Relaxed structures: TiVW2N2

Biaxial strain was applied to TiVW2N2 in the (001) plane. Positive strain is tensile. Indices refer to the conventional cell of the ordered crystal (C2221). On the tetragonal axes of the simpler crystal in which Ti and V aren't told apart, (001) is of the type {110}. The atoms and the rest of the lattice relaxed, so that the only stress is the imposed one.

TiVW2N2 (C2221), relaxed in LDA (SIESTA):
{"group": "C222_1", "cell": {"a": 5.895, "b": 7.697, "c": 5.898}, "sites": [["N", "4a", 0.2426, 0, 0.5], ["N", "4b", 0, 0.2451, 0.75], ["Ti", "4b", 0, 0.4859, 0.25], ["V", "4b", 0, 0.0168, 0.25], ["W", "8c", 0.2464, 0.2326, 0.0001]]}

TiVW2N2 (C2221), -1% biaxial strain in the (001) plane, relaxed in r2SCAN (VASP):
{"group": "C222_1", "cell": {"a": 5.905, "b": 7.695, "c": 6.006}, "sites": [["N", "4a", 0.2426, 0, 0.5], ["N", "4b", 0, 0.245, 0.75], ["Ti", "4b", 0, 0.4841, 0.25], ["V", "4b", 0, 0.019, 0.25], ["W", "8c", 0.245, 0.2302, 0.0003]]}

TiVW2N2 (C2221), -1% biaxial strain in the (001) plane, relaxed in PBE (VASP):
{"group": "C222_1", "cell": {"a": 5.92, "b": 7.75, "c": 6.023}, "sites": [["N", "4a", 0.2429, 0, 0.5], ["N", "4b", 0, 0.245, 0.75], ["Ti", "4b", 0, 0.4858, 0.25], ["V", "4b", 0, 0.0174, 0.25], ["W", "8c", 0.2458, 0.2326, 0.9998]]}

TiVW2N2 (C2221), -1% biaxial strain in the (001) plane, relaxed in LDA (SIESTA):
{"group": "C222_1", "cell": {"a": 5.836, "b": 7.62, "c": 5.938}, "sites": [["N", "4a", 0.2428, 0, 0.5], ["N", "4b", 0, 0.2451, 0.75], ["Ti", "4b", 0, 0.4852, 0.25], ["V", "4b", 0, 0.0176, 0.25], ["W", "8c", 0.2462, 0.2314, 0]]}

TiVW2N2 (C2221), -2% biaxial strain in the (001) plane, relaxed in r2SCAN (VASP):
{"group": "C222_1", "cell": {"a": 5.845, "b": 7.617, "c": 6.05}, "sites": [["N", "4a", 0.2428, 0, 0.5], ["N", "4b", 0, 0.245, 0.75], ["Ti", "4b", 0, 0.4834, 0.25], ["V", "4b", 0, 0.0196, 0.25], ["W", "8c", 0.2449, 0.229, 0.0003]]}

TiVW2N2 (C2221), -2% biaxial strain in the (001) plane, relaxed in PBE (VASP):
{"group": "C222_1", "cell": {"a": 5.86, "b": 7.672, "c": 6.067}, "sites": [["N", "4a", 0.243, 0, 0.5], ["N", "4b", 0, 0.2451, 0.75], ["Ti", "4b", 0, 0.4849, 0.25], ["V", "4b", 0, 0.018, 0.25], ["W", "8c", 0.2457, 0.2313, 0.9999]]}

TiVW2N2 (C2221), -2% biaxial strain in the (001) plane, relaxed in LDA (SIESTA):
{"group": "C222_1", "cell": {"a": 5.777, "b": 7.543, "c": 5.982}, "sites": [["N", "4a", 0.2429, 0, 0.5], ["N", "4b", 0, 0.2453, 0.75], ["Ti", "4b", 0, 0.4842, 0.25], ["V", "4b", 0, 0.0182, 0.25], ["W", "8c", 0.2462, 0.2301, 0]]}

TiVW2N2 (C2221), -3% biaxial strain in the (001) plane, relaxed in r2SCAN (VASP):
{"group": "C222_1", "cell": {"a": 5.786, "b": 7.54, "c": 6.096}, "sites": [["N", "4a", 0.243, 0, 0.5], ["N", "4b", 0, 0.2451, 0.75], ["Ti", "4b", 0, 0.4826, 0.25], ["V", "4b", 0, 0.0202, 0.25], ["W", "8c", 0.2448, 0.2278, 0.0003]]}

TiVW2N2 (C2221), -3% biaxial strain in the (001) plane, relaxed in PBE (VASP):
{"group": "C222_1", "cell": {"a": 5.8, "b": 7.593, "c": 6.113}, "sites": [["N", "4a", 0.2431, 0, 0.5], ["N", "4b", 0, 0.2452, 0.75], ["Ti", "4b", 0, 0.484, 0.25], ["V", "4b", 0, 0.0186, 0.25], ["W", "8c", 0.2456, 0.2301, 0.9999]]}

TiVW2N2 (C2221), -3% biaxial strain in the (001) plane, relaxed in LDA (SIESTA):
{"group": "C222_1", "cell": {"a": 5.718, "b": 7.466, "c": 6.028}, "sites": [["N", "4a", 0.243, 0, 0.5], ["N", "4b", 0, 0.2453, 0.75], ["Ti", "4b", 0, 0.4832, 0.25], ["V", "4b", 0, 0.0191, 0.25], ["W", "8c", 0.2461, 0.2288, 0]]}

TiVW2N2 (C2221), -3% biaxial strain in the (001) plane, other dimensions held, relaxed in r2SCAN (VASP):
{"group": "C222_1", "cell": {"a": 5.786, "b": 7.54, "c": 5.965}, "sites": [["N", "4a", 0.2428, 0, 0.5], ["N", "4b", 0, 0.2451, 0.75], ["Ti", "4b", 0, 0.4825, 0.25], ["V", "4b", 0, 0.0203, 0.25], ["W", "8c", 0.2455, 0.2276, 0.0005]]}

TiVW2N2 (C2221), -3% biaxial strain in the (001) plane, other dimensions held, relaxed in PBE (VASP):
{"group": "C222_1", "cell": {"a": 5.8, "b": 7.593, "c": 5.982}, "sites": [["N", "4a", 0.243, 0, 0.5], ["N", "4b", 0, 0.2452, 0.75], ["Ti", "4b", 0, 0.484, 0.25], ["V", "4b", 0, 0.0188, 0.25], ["W", "8c", 0.2462, 0.2298, 0.0001]]}

TiVW2N2 (C2221), -3% biaxial strain in the (001) plane, other dimensions held, relaxed in LDA (SIESTA):
{"group": "C222_1", "cell": {"a": 5.718, "b": 7.466, "c": 5.898}, "sites": [["N", "4a", 0.2429, 0, 0.5], ["N", "4b", 0, 0.2453, 0.75], ["Ti", "4b", 0, 0.4833, 0.25], ["V", "4b", 0, 0.0191, 0.25], ["W", "8c", 0.2465, 0.2287, 0.0001]]}
